Relaxed structures: YHfP2

The outermost plane of Y on both faces of a (11-20) film of YHfP2 was replaced by Dy, Er or Lu. The film has 16 atoms in its cell. They relaxed, at the in-plane lattice that an earlier step gave it.

A (11-20) film of YHfP2, about 8 Å thick (on the ordered crystal's own axes), relaxed in PBEsol:
16
Lattice="6.627 -0.0045 0 -2.1575 6.1904 0 0 0 18.6727" pbc="T T F"
P 1.321 1.518 6.359
P 3.148 4.667 6.359
Y -1.079 3.095 6.601
Hf 3.314 -0.002 6.893
Y 0 0 8.278
Hf 2.235 3.093 8.268
P 4.362 1.56 8.465
P 0.107 4.625 8.465
P 1.186 1.53 10.208
P 3.283 4.656 10.208
Hf 3.314 -0.002 10.404
Y -1.079 3.095 10.394
Hf 2.235 3.093 11.779
Y 0 0 12.072
P 4.227 1.572 12.313
P 0.243 4.614 12.313

A (11-20) film of YHfP2, about 8 Å thick (on the ordered crystal's own axes), with Dy for the outermost Y, spin-polarized, relaxed in PBEsol:
16
Lattice="6.627 -0.0045 0 -2.1575 6.1904 0 0 0 18.9537" pbc="T T F"
P 1.346 1.507 6.497
P 3.124 4.679 6.497
Dy -1.079 3.095 6.664
Hf 3.314 -0.002 7.05
Y 0 0 8.405
Hf 2.235 3.093 8.403
P 4.367 1.573 8.606
P 0.103 4.613 8.606
P 1.181 1.518 10.347
P 3.288 4.668 10.347
Y -1.079 3.095 10.549
Hf 3.314 -0.002 10.551
Hf 2.235 3.093 11.904
Dy 0 0 12.289
P 4.203 1.583 12.457
P 0.267 4.602 12.457

A (11-20) film of YHfP2, about 8 Å thick (on the ordered crystal's own axes), with Er for the outermost Y, spin-polarized, relaxed in PBEsol:
16
Lattice="6.627 -0.0045 0 -2.1575 6.1904 0 0 0 18.9537" pbc="T T F"
P 1.342 1.505 6.504
P 3.127 4.681 6.504
Er -1.079 3.095 6.67
Hf 3.314 -0.002 7.046
Y 0 0 8.407
Hf 2.235 3.093 8.393
P 4.365 1.567 8.604
P 0.105 4.619 8.604
P 1.183 1.524 10.35
P 3.286 4.662 10.35
Y -1.079 3.095 10.546
Hf 3.314 -0.002 10.561
Hf 2.235 3.093 11.908
Er 0 0 12.283
P 4.206 1.586 12.45
P 0.263 4.6 12.45

A (11-20) film of YHfP2, about 8 Å thick (on the ordered crystal's own axes), with Lu for the outermost Y, relaxed in PBEsol:
16
Lattice="6.627 -0.0045 0 -2.1575 6.1904 0 0 0 18.9537" pbc="T T F"
P 1.288 1.541 6.517
P 3.182 4.645 6.517
Lu -1.079 3.095 6.822
Hf 3.314 -0.002 7.012
Y 0 0 8.423
Hf 2.235 3.093 8.414
P 4.359 1.558 8.592
P 0.11 4.628 8.592
P 1.189 1.533 10.362
P 3.281 4.653 10.362
Hf 3.314 -0.002 10.539
Y -1.079 3.095 10.531
Hf 2.235 3.093 11.942
Lu 0 0 12.132
P 4.261 1.55 12.437
P 0.209 4.636 12.437
